Crystal record: Cd2Zn3S4Te (R3m)

The starting structure is that of ZnS (R3m), with 2/5 of the Zn replaced by Cd and 1/5 of the S replaced by Te in one ordered arrangement.

The geometry is from PBE (VASP, 450 eV cutoff) under symmetry constraints. Values from the machine-learned potential PET-OMat-S follow a separate relaxation.

Computing times, on virtual CPUs of a shared server
Method | k-points | One run
PBE (VASP) | 7×7×7 | 5.3 min on 1 CPU
PET-OMat-S | n/a | under 1 s on 1 CPU
One run is the wall time to compute the 10-atom cell from scratch, at fixed geometry with those k-points, plus any analysis of its bands, orbitals and charges, which differs between methods.

The formation energy's elemental references include the S8 molecule.

data_Cd2Zn3S4Te
_symmetry_space_group_name_H-M 'R3m'
_symmetry_Int_Tables_number 160
_cell_length_a 4.056
_cell_length_b 4.056
_cell_length_c 50.946
_cell_angle_alpha 90
_cell_angle_beta 90
_cell_angle_gamma 120
loop_
_atom_site_label
_atom_site_fract_x
_atom_site_fract_y
_atom_site_fract_z
S1 0 0 0.6818
S2 0 0 0.0754
S3 0 0 0.2195
S4 0 0 0.9555
Zn1 0 0 0.7281
Zn2 0 0 0.5394
Zn3 0 0 0.0016
Cd1 0 0 0.1251
Cd2 0 0 0.2699
Te1 0 0 0.487

Property | Method and value
Formation energy (eV/atom) | PBE gives −0.595, PET-OMat-S gives −0.613
Volume per atom (Å³) | PBE gives 24.19, PET-OMat-S gives 24.15
Bulk modulus (GPa) | PET-OMat-S gives 53
Highest TO phonon at Γ (cm⁻¹) | PBE gives 315, PET-OMat-S gives 317

It has no band gap in PBE. The force field Stillinger-Weber disagrees on the bulk modulus, giving 88 GPa.

At 0 K, PBE finds no imaginary vibration at the zone centre.